Mg2Pd3O8 (P63mc)

This crystal was derived from Mg2Ni3O8 (P63mc) by replacing Ni by Pd.

We optimised the atoms and lattice with plane-wave PBEsol in our DFT code, keeping the symmetry. We then ran the hybrid HSE06 (VASP) and rSCAN (VASP) on the result. For comparison we relaxed it with the machine-learned potential PET-OMAD-S.

Computing times, on virtual CPUs of a shared Intel Xeon (Granite Rapids) server
Method | k-points | One run
PBEsol (our DFT code) | 4×4×3 | 2.7 min on 1 CPU
rSCAN (VASP) | 4×4×3 | not given
HSE06 (VASP) | 3×3×1 | not given
PET-OMAD-S | n/a | under 1 s on 1 CPU
One run is the wall time to compute the 26-atom cell from scratch, at fixed geometry with those k-points, plus any analysis of its bands, orbitals and charges, which differs between methods.

In PBEsol, the conduction edge lies off the points of symmetry and was only roughly located, which at times puts the electron mass 10% or more off.

{"space_group": "P63mc (No. 186)", "abc_angstrom": [6.054, 6.054, 9.046], "angles": [90, 90, 120], "sites": [["O", "6c", 0.32, 0.16, 0.1365], ["O", "6c", 0.0344, 0.5172, 0.3718], ["O", "2a", 0, 0, 0.3557], ["O", "2b", 0.3333, 0.6667, 0.1361], ["Mg", "2b", 0.6667, 0.3333, 0.0292], ["Mg", "2b", 0.6667, 0.3333, 0.4064], ["Pd", "6c", 0.1653, 0.3305, 0.2471]]}

Pd has 6 O at 1.98 to 2.03 Å.

At 0 K, PBEsol finds no imaginary vibration at the zone centre.

Property | Method and value
Band gap (eV) | PBEsol gives 0.81, HSE06 gives 2.51, rSCAN gives 1.09
Formation energy (eV/atom) | PBEsol gives −1.172
Volume per atom (Å³) | PBEsol gives 11.04, PET-OMAD-S gives 11.07
Bulk modulus (GPa) | PBEsol gives 136, PET-OMAD-S gives 131
Harmonic-mean electron mass (m_e) | PBEsol gives 1.348
Shear modulus (GPa) | PBEsol gives 53, PET-OMAD-S gives 53
Debye temperature from elasticity (K) | PBEsol gives 455, PET-OMAD-S gives 454

In PBEsol the gap is direct; the valence edge is mainly O p and Pd d; the conduction edge is mainly Pd d and O p.